Tetragonal WRu3SiGe from first principles

This crystal was built from WRu3Si2 (P4/mmm) by replacing 50% of the Si by Ge in an ordered pattern.

How was it computed?
The geometry is from r2SCAN (VASP, 500 eV cutoff) under symmetry constraints. Single-point runs followed with rev-vdW-DF2 (VASP). Values from PBEsol (Quantum ESPRESSO) and the machine-learned potential PET-OMat-S follow a separate relaxation.

Computing times, on virtual CPUs of a shared Intel Xeon server
Method | k-points | One run
r2SCAN (VASP) | 8×8×8 | not given
PBEsol (Quantum ESPRESSO) | 8×8×8 | 3.2 min on 16 CPUs
rev-vdW-DF2 (VASP) | 8×8×8 | not given
SCAN+rVV10 (VASP) | 8×8×8 | not given
PET-OMat-S | n/a | under 1 s on 1 CPU
One run is the wall time to compute the 12-atom cell from scratch, at fixed geometry with those k-points, plus any analysis of its bands, orbitals and charges, which differs between methods.

The density of states is a broadened average over interpolated bands, and can be 20% or more from the value at the Fermi level itself.

Where are the atoms?
The crystal is tetragonal, I4/mmm (No. 139), with a = 4.104 Å, c = 19.292 Å. Its sites are Ge 4e (0, 0, 0.1710); Si 4e (0, 0, 0.3301); Ru 4d (0, 1/2, 1/4), 8g (0, 1/2, 0.0961); W 2a (0, 0, 0), 2b (0, 0, 1/2).

What does the calculation predict?
Method | Formation energy (eV/atom) | Volume per atom (Å³) | Bulk modulus (GPa) | Density of states within 0.4 eV of E_F (states/eV per atom)
r2SCAN | −0.279 | 13.54 | n/a | 0.42
PBEsol | −0.330 | 13.37 | n/a | 0.46
PET-OMat-S | −0.266 | 13.81 | 252 | n/a
rev-vdW-DF2 | n/a | n/a | n/a | 0.47

It has no band gap in r2SCAN, and the states at the Fermi level are mainly Ru d and W d.

What is known of its stability?
At 0 K, PET-OMat-S finds no imaginary vibration in a supercell of 48 atoms. Its r2SCAN energy of mixing from WRu3Si2 and WRu3Ge2 in the P4/mmm structure is +17 meV/atom.